Hexagonal LuIn3C3 from first principles

This crystal was derived from ScGa3C3 (P63/mmc; itself made from ScAl3C3 by substitution) by replacing Ga by In, then replacing Sc by Lu.

PBEsol: plane-wave DFT, gave the structure
HSE06: hybrid DFT, relaxed for itself
PET-OMat-S: machine-learned potential, relaxed for itself

Computing times, on virtual CPUs of a shared Intel Xeon server
Method | k-points | One run
PBEsol | 10×10×2 | 5.2 min on 1 CPU
r2SCAN | 10×10×2 | 2 min on 2 CPUs
HISS | 10×10×2 | 5.9 min on 16 CPUs
HSE06 | 10×10×2 | 4.4 min on 16 CPUs
PET-OMat-S | n/a | under 1 s on 1 CPU
One run is the wall time to compute the 14-atom cell from scratch, at fixed geometry with those k-points, plus any analysis of its bands, orbitals and charges, which differs between methods.

The formation energy's elemental references include diamond-cubic C.

The crystal is hexagonal, P63/mmc (No. 194), with a = 3.674 Å, c = 18.751 Å. Its sites are C 2c (1/3, 2/3, 1/4), 4f (2/3, 1/3, 0.0736); Lu 2a (0, 0, 0); In 4f (1/3, 2/3, 0.1226), 2d (2/3, 1/3, 1/4). Lu has 6 C at 2.53 Å.

At 0 K, r2SCAN in a DFT program finds no imaginary vibration at the zone centre. In PBEsol it is unstable against its elements.

Property | Method and value
Band gap (eV) | PBEsol gives 0.29, HSE06 gives 0.99
Formation energy (eV/atom) | PBEsol gives 0.491, HSE06 gives 0.464, PET-OMat-S gives 0.487
Volume per atom (Å³) | PBEsol gives 15.65, HSE06 gives 15.89, PET-OMat-S gives 16.29
Bulk modulus (GPa) | PBEsol gives 124, PET-OMat-S gives 106
Harmonic-mean electron mass (m_e) | HSE06 gives 0.110
Harmonic-mean hole mass (m_e) | HSE06 gives 0.21

The PBEsol gap is so narrow that the bands may be crossed or inverted. The hybrid HISS in a DFT program disagrees on the band gap, giving 1.52 eV.